Computed properties of BaCa3Ge8 (R32)

This crystal was derived from BaSi2 (P4332) by replacing 75% of the Ba by Ca in an ordered pattern, then replacing Si by Ge.

r2SCAN: meta-GGA DFT (our DFT code), gave the structure
HSE06: hybrid DFT (our DFT code), relaxed for itself
PET-MAD-S 1.6: machine-learned potential, relaxed for itself
TASK: meta-GGA DFT (VASP), at the r2SCAN geometry

Computing times, on virtual CPUs of a shared AMD EPYC server
Method | k-points | One run
r2SCAN (our DFT code) | 5×5×5 | 1.7 min on 1 CPU
r2SCAN+rVV10+SOC (our DFT code) | 5×5×5 | 2.3 min on 4 CPUs
TASK (VASP) | 5×5×5 | not given
HISS (our DFT code) | 5×5×5 | 99 s on 8 CPUs
HSE06 (our DFT code) | 5×5×5 | 1.8 min on 8 CPUs
PET-MAD-S 1.6 | n/a | under 1 s on 1 CPU
One run is the wall time to compute the 12-atom cell from scratch, at fixed geometry with those k-points, plus any analysis of its bands, orbitals and charges, which differs between methods.

TASK is a meta-GGA for band gaps, whose exchange depends strongly on the kinetic energy density, with LDA correlation.

Property | Method and value
Band gap (eV) | r2SCAN gives 0.00, HSE06 gives 0.00, TASK gives 0.22
Formation energy (eV/atom) | r2SCAN gives −0.454, HSE06 gives −0.396, PET-MAD-S 1.6 gives −0.436
Volume per atom (Å³) | r2SCAN gives 24.72, HSE06 gives 24.87, PET-MAD-S 1.6 gives 24.84
Bulk modulus (GPa) | PET-MAD-S 1.6 gives 52
Highest TO phonon at Γ (cm⁻¹) | r2SCAN gives 248, PET-MAD-S 1.6 gives 242

It has no band gap in r2SCAN. It has none in HSE06 either.

At 0 K, r2SCAN finds it unstable, with imaginary vibration at the zone centre (down to 41i cm⁻¹).

The crystal is trigonal (R32). Its primitive cell in fractional coordinates:
a, b, c = 6.671, 6.671, 6.671 Å; α, β, γ = 88.73°, 88.73°, 91.27°
Ge 0.4396 0.429 0.4295
Ge 0.3104 0.6795 0.179
Ge 0.0588 0.5588 0.9412
Ge 0.1795 0.321 0.6896
Ge 0.929 0.0705 0.5604
Ge 0.821 0.8104 0.8205
Ge 0.5705 0.9396 0.071
Ge 0.6912 0.1912 0.3088
Ca 0.125 0.125 0.125
Ca 0.625 0.375 0.875
Ca 0.875 0.625 0.375
Ba 0.375 0.875 0.625